Relaxed structures: Ta5Mo4Ni

Films of Ta5Mo4Ni with (110) faces were cut to different thicknesses. Each has the bulk's composition, and bare surfaces. The in-plane lattice was held at the bulk's, and all atoms relaxed.

Ta5Mo4Ni (P4/mmm), relaxed in PBEsol:
{"group": "P4/mmm", "cell": {"a": 3.196, "c": 15.573}, "sites": [["Mo", "2h", 0.5, 0.5, 0.1023], ["Mo", "2h", 0.5, 0.5, 0.3085], ["Ni", "1d", 0.5, 0.5, 0.5], ["Ta", "1a", 0, 0, 0], ["Ta", "2g", 0, 0, 0.2054], ["Ta", "2g", 0, 0, 0.406]]}

The (110) surface of Ta5Mo4Ni (P4/mmm), 4.5 Å film, relaxed in r2SCAN:
20
Lattice="15.6652 0 0 0 4.5485 0 0 0 15.2612" pbc="T T F"
Mo 1.572 0 6.556
Mo 4.759 0 6.574
Mo 10.906 0 6.574
Mo 14.093 0 6.556
Ta 0 2.274 6.587
Ta 3.179 2.274 6.585
Ta 6.263 2.274 6.612
Ta 9.402 2.274 6.612
Ta 12.486 2.274 6.585
Ni 7.833 0 6.733
Ni 7.833 2.274 8.529
Ta 6.263 0 8.649
Ta 9.402 0 8.649
Ta 0 0 8.675
Ta 3.179 0 8.677
Ta 12.486 0 8.677
Mo 1.572 2.274 8.705
Mo 4.759 2.274 8.687
Mo 10.906 2.274 8.687
Mo 14.093 2.274 8.705

The (110) surface of Ta5Mo4Ni (P4/mmm), 4.5 Å film, relaxed in PBEsol:
20
Lattice="15.5732 0 0 0 4.5197 0 0 0 15.2612" pbc="T T F"
Mo 1.564 0 6.577
Mo 4.731 0 6.583
Mo 10.842 0 6.583
Mo 14.009 0 6.577
Ta 0 2.26 6.586
Ta 3.164 2.26 6.585
Ta 6.235 2.26 6.613
Ta 9.338 2.26 6.613
Ta 12.409 2.26 6.585
Ni 7.787 0 6.719
Ni 7.787 2.26 8.542
Ta 6.235 0 8.648
Ta 9.338 0 8.648
Ta 0 0 8.676
Ta 3.164 0 8.676
Ta 12.409 0 8.676
Mo 1.564 2.26 8.684
Mo 4.731 2.26 8.678
Mo 10.842 2.26 8.678
Mo 14.009 2.26 8.684

The (110) surface of Ta5Mo4Ni (P4/mmm), 6.8 Å film, relaxed in r2SCAN:
30
Lattice="15.6652 0 0 0 4.5485 0 0 0 17.5225" pbc="T T F"
Mo 1.555 0 6.486
Mo 4.754 0 6.536
Mo 10.911 0 6.536
Mo 14.11 0 6.486
Ta 0 2.274 6.532
Ta 3.164 2.274 6.556
Ta 6.281 2.274 6.568
Ta 9.384 2.274 6.568
Ta 12.501 2.274 6.556
Ni 7.833 0 6.737
Ta 0 0 8.761
Ta 3.194 0 8.761
Ta 6.317 0 8.761
Ta 9.348 0 8.761
Ta 12.471 0 8.761
Mo 1.598 2.274 8.761
Mo 4.824 2.274 8.761
Ni 7.833 2.274 8.761
Mo 10.841 2.274 8.761
Mo 14.067 2.274 8.761
Ni 7.833 0 10.786
Mo 1.555 0 11.037
Mo 4.754 0 10.986
Mo 10.911 0 10.986
Mo 14.11 0 11.037
Ta 0 2.274 10.991
Ta 3.164 2.274 10.967
Ta 6.281 2.274 10.955
Ta 9.384 2.274 10.955
Ta 12.501 2.274 10.967

The (110) surface of Ta5Mo4Ni (P4/mmm), 6.8 Å film, relaxed in PBEsol:
30
Lattice="15.5732 0 0 0 4.5197 0 0 0 17.5225" pbc="T T F"
Mo 1.545 0 6.512
Mo 14.029 0 6.512
Ta 0 2.26 6.54
Mo 4.721 0 6.557
Mo 10.852 0 6.557
Ta 3.149 2.26 6.563
Ta 6.248 2.26 6.576
Ta 9.325 2.26 6.576
Ta 12.424 2.26 6.563
Ni 7.787 0 6.739
Ta 0 0 8.761
Ta 3.174 0 8.761
Ta 6.28 0 8.761
Ta 9.293 0 8.761
Ta 12.399 0 8.761
Mo 1.588 2.26 8.761
Mo 4.793 2.26 8.761
Ni 7.787 2.26 8.761
Mo 10.78 2.26 8.761
Mo 13.985 2.26 8.761
Ni 7.787 0 10.784
Ta 6.248 2.26 10.946
Ta 9.325 2.26 10.946
Mo 1.545 0 11.011
Mo 4.721 0 10.966
Mo 10.852 0 10.966
Mo 14.029 0 11.011
Ta 0 2.26 10.983
Ta 3.149 2.26 10.96
Ta 12.424 2.26 10.96

The (110) surface of Ta5Mo4Ni (P4/mmm), 9.0 Å film, relaxed in r2SCAN:
40
Lattice="15.6652 0 0 0 4.5485 0 0 0 19.7837" pbc="T T F"
Mo 1.571 0 6.484
Mo 4.764 0 6.515
Mo 10.901 0 6.515
Mo 14.094 0 6.484
Ta 0 2.274 6.562
Ta 3.2 2.274 6.563
Ta 6.286 2.274 6.588
Ta 9.379 2.274 6.588
Ta 12.465 2.274 6.563
Ni 7.833 0 6.68
Ta 0 0 8.744
Ta 3.193 0 8.732
Ta 6.345 0 8.709
Ta 9.321 0 8.709
Ta 12.472 0 8.732
Mo 1.6 2.274 8.745
Mo 14.066 2.274 8.745
Mo 4.824 2.274 8.759
Mo 10.841 2.274 8.759
Ni 7.833 2.274 8.965
Ni 7.833 0 10.819
Mo 1.6 0 11.039
Mo 4.824 0 11.024
Mo 10.841 0 11.024
Mo 14.066 0 11.039
Ta 0 2.274 11.04
Ta 3.193 2.274 11.052
Ta 6.345 2.274 11.075
Ta 9.321 2.274 11.075
Ta 12.472 2.274 11.052
Ni 7.833 2.274 13.104
Ta 0 0 13.222
Ta 3.2 0 13.221
Ta 6.286 0 13.196
Ta 9.379 0 13.196
Ta 12.465 0 13.221
Mo 1.571 2.274 13.3
Mo 4.764 2.274 13.268
Mo 10.901 2.274 13.268
Mo 14.094 2.274 13.3

The (110) surface of Ta5Mo4Ni (P4/mmm), 9.0 Å film, relaxed in PBEsol:
40
Lattice="15.5732 0 0 0 4.5197 0 0 0 19.7837" pbc="T T F"
Mo 1.563 0 6.518
Mo 4.736 0 6.542
Mo 10.837 0 6.542
Mo 14.01 0 6.518
Ta 0 2.26 6.575
Ta 3.186 2.26 6.58
Ta 6.26 2.26 6.601
Ta 9.313 2.26 6.601
Ta 12.388 2.26 6.58
Ni 7.787 0 6.681
Ta 3.175 0 8.741
Ta 6.308 0 8.715
Ta 9.265 0 8.715
Ta 12.399 0 8.741
Ta 0 0 8.751
Mo 1.589 2.26 8.753
Mo 4.794 2.26 8.768
Mo 10.779 2.26 8.768
Mo 13.984 2.26 8.753
Ni 7.787 2.26 8.96
Ni 7.787 0 10.824
Mo 1.589 0 11.031
Mo 4.794 0 11.016
Mo 10.779 0 11.016
Mo 13.984 0 11.031
Ta 0 2.26 11.032
Ta 3.175 2.26 11.043
Ta 12.399 2.26 11.043
Ta 6.308 2.26 11.069
Ta 9.265 2.26 11.069
Ni 7.787 2.26 13.102
Ta 0 0 13.208
Ta 3.186 0 13.204
Ta 6.26 0 13.183
Ta 9.313 0 13.183
Ta 12.388 0 13.204
Mo 4.736 2.26 13.242
Mo 10.837 2.26 13.242
Mo 1.563 2.26 13.266
Mo 14.01 2.26 13.266
